Relaxed structures: W2SSe3

One point defect at a time was put into W2SSe3: Se vacancy (site 1 of 3); Se vacancy (site 3 of 3). The perfect cell has 24 atoms. Its lattice was held, and the atoms relaxed.

A neutral Se vacancy (site 1 of 3) in W2SSe3 (P3m1), 24-atom cell, relaxed in PBE+D3(BJ) (GPAW):
{"group": "P3m1", "cell": {"a": 6.49, "c": 12.608}, "sites": [["S", "1c", "2/3", "1/3", 0.3777], ["S", "3d", 0.167, 0.3339, 0.3778], ["Se", "1a", 0, 0, 0.6077], ["Se", "1c", "2/3", "1/3", 0.1207], ["Se", "3d", 0.0062, 0.5031, 0.6167], ["Se", "3d", 0.1661, 0.3323, 0.1208], ["Se", "3d", 0.5001, 0.0002, 0.8822], ["W", "1a", 0, 0, 0.2568], ["W", "1c", "2/3", "1/3", 0.7492], ["W", "3d", 0, 0.5, 0.2562], ["W", "3d", 0.1579, 0.3158, 0.7483]]}

A neutral Se vacancy (site 3 of 3) in W2SSe3 (P3m1), 24-atom cell, relaxed in PBE+D3(BJ) (GPAW):
{"group": "P3m1", "cell": {"a": 6.49, "c": 12.608}, "sites": [["S", "1a", 0, 0, 0.3818], ["S", "3d", 0.5035, 0.007, 0.376], ["Se", "1b", "1/3", "2/3", 0.6135], ["Se", "1b", "1/3", "2/3", 0.8826], ["Se", "3d", 0.0015, 0.5008, 0.1215], ["Se", "3d", 0.3324, 0.1662, 0.8829], ["Se", "3d", 0.3337, 0.1669, 0.6134], ["W", "1a", 0, 0, 0.7478], ["W", "1b", "1/3", "2/3", 0.2567], ["W", "3d", 0.3195, 0.1598, 0.2564], ["W", "3d", 0.5001, 0.0002, 0.7483]]}
